Relaxed structures: Ge7Si6C

Hydrostatic pressure was applied to Ge7Si6C. The atoms and the lattice relaxed at each pressure.

Ge7Si6C (R3m), unstable to distortion according to a learned potential, relaxed in PBEsol (Quantum ESPRESSO):
{"group": "R3m", "cell": {"a": 3.826, "c": 65.816}, "sites": [["C", "3a", 0, 0, 0.7512], ["Ge", "3a", 0, 0, 0.0404], ["Ge", "3a", 0, 0, 0.211], ["Ge", "3a", 0, 0, 0.3247], ["Ge", "3a", 0, 0, 0.4597], ["Ge", "3a", 0, 0, 0.6091], ["Ge", "3a", 0, 0, 0.8916], ["Ge", "3a", 0, 0, 0.9285], ["Si", "3a", 0, 0, 0.0767], ["Si", "3a", 0, 0, 0.1747], ["Si", "3a", 0, 0, 0.3611], ["Si", "3a", 0, 0, 0.4961], ["Si", "3a", 0, 0, 0.6453], ["Si", "3a", 0, 0, 0.78]]}

Ge7Si6C (R3m), at 4 GPa, relaxed in r2SCAN (VASP):
{"group": "R3m", "cell": {"a": 3.779, "c": 65.02}, "sites": [["C", "3a", 0, 0, 0.7512], ["Ge", "3a", 0, 0, 0.0402], ["Ge", "3a", 0, 0, 0.2112], ["Ge", "3a", 0, 0, 0.3246], ["Ge", "3a", 0, 0, 0.4599], ["Ge", "3a", 0, 0, 0.609], ["Ge", "3a", 0, 0, 0.8916], ["Ge", "3a", 0, 0, 0.9285], ["Si", "3a", 0, 0, 0.0764], ["Si", "3a", 0, 0, 0.1748], ["Si", "3a", 0, 0, 0.3609], ["Si", "3a", 0, 0, 0.4963], ["Si", "3a", 0, 0, 0.6452], ["Si", "3a", 0, 0, 0.7802]]}

Ge7Si6C (R3m), at 4 GPa, relaxed in PBEsol (Quantum ESPRESSO):
{"group": "R3m", "cell": {"a": 3.767, "c": 64.989}, "sites": [["C", "3a", 0, 0, 0.7509], ["Ge", "3a", 0, 0, 0.0406], ["Ge", "3a", 0, 0, 0.2109], ["Ge", "3a", 0, 0, 0.3249], ["Ge", "3a", 0, 0, 0.4597], ["Ge", "3a", 0, 0, 0.6092], ["Ge", "3a", 0, 0, 0.8916], ["Ge", "3a", 0, 0, 0.9285], ["Si", "3a", 0, 0, 0.0767], ["Si", "3a", 0, 0, 0.1746], ["Si", "3a", 0, 0, 0.3612], ["Si", "3a", 0, 0, 0.496], ["Si", "3a", 0, 0, 0.6453], ["Si", "3a", 0, 0, 0.7799]]}

Ge7Si6C (R3m), at 8 GPa, relaxed in r2SCAN (VASP):
{"group": "R3m", "cell": {"a": 3.732, "c": 64.352}, "sites": [["C", "3a", 0, 0, 0.249], ["Ge", "3a", 0, 0, 0.0715], ["Ge", "3a", 0, 0, 0.1083], ["Ge", "3a", 0, 0, 0.3909], ["Ge", "3a", 0, 0, 0.54], ["Ge", "3a", 0, 0, 0.6753], ["Ge", "3a", 0, 0, 0.7889], ["Ge", "3a", 0, 0, 0.9597], ["Si", "3a", 0, 0, 0.2198], ["Si", "3a", 0, 0, 0.3548], ["Si", "3a", 0, 0, 0.5038], ["Si", "3a", 0, 0, 0.6391], ["Si", "3a", 0, 0, 0.8252], ["Si", "3a", 0, 0, 0.9236]]}

Ge7Si6C (R3m), at 8 GPa, relaxed in PBEsol (Quantum ESPRESSO):
{"group": "R3m", "cell": {"a": 3.716, "c": 64.326}, "sites": [["C", "3a", 0, 0, 0.7507], ["Ge", "3a", 0, 0, 0.0407], ["Ge", "3a", 0, 0, 0.2108], ["Ge", "3a", 0, 0, 0.325], ["Ge", "3a", 0, 0, 0.4597], ["Ge", "3a", 0, 0, 0.6093], ["Ge", "3a", 0, 0, 0.8917], ["Ge", "3a", 0, 0, 0.9284], ["Si", "3a", 0, 0, 0.0768], ["Si", "3a", 0, 0, 0.1746], ["Si", "3a", 0, 0, 0.3612], ["Si", "3a", 0, 0, 0.4959], ["Si", "3a", 0, 0, 0.6454], ["Si", "3a", 0, 0, 0.7798]]}

Ge7Si6C (R3m), at 12 GPa, relaxed in r2SCAN (VASP):
{"group": "R3m", "cell": {"a": 3.69, "c": 63.789}, "sites": [["C", "3a", 0, 0, 0.2492], ["Ge", "3a", 0, 0, 0.0716], ["Ge", "3a", 0, 0, 0.1083], ["Ge", "3a", 0, 0, 0.3909], ["Ge", "3a", 0, 0, 0.54], ["Ge", "3a", 0, 0, 0.6752], ["Ge", "3a", 0, 0, 0.789], ["Ge", "3a", 0, 0, 0.9596], ["Si", "3a", 0, 0, 0.2199], ["Si", "3a", 0, 0, 0.3548], ["Si", "3a", 0, 0, 0.5039], ["Si", "3a", 0, 0, 0.639], ["Si", "3a", 0, 0, 0.8252], ["Si", "3a", 0, 0, 0.9235]]}

Ge7Si6C (R3m), at 12 GPa, relaxed in PBEsol (Quantum ESPRESSO):
{"group": "R3m", "cell": {"a": 3.672, "c": 63.778}, "sites": [["C", "3a", 0, 0, 0.2496], ["Ge", "3a", 0, 0, 0.0717], ["Ge", "3a", 0, 0, 0.1083], ["Ge", "3a", 0, 0, 0.3906], ["Ge", "3a", 0, 0, 0.5403], ["Ge", "3a", 0, 0, 0.6748], ["Ge", "3a", 0, 0, 0.7893], ["Ge", "3a", 0, 0, 0.9591], ["Si", "3a", 0, 0, 0.2203], ["Si", "3a", 0, 0, 0.3546], ["Si", "3a", 0, 0, 0.5042], ["Si", "3a", 0, 0, 0.6387], ["Si", "3a", 0, 0, 0.8254], ["Si", "3a", 0, 0, 0.9231]]}
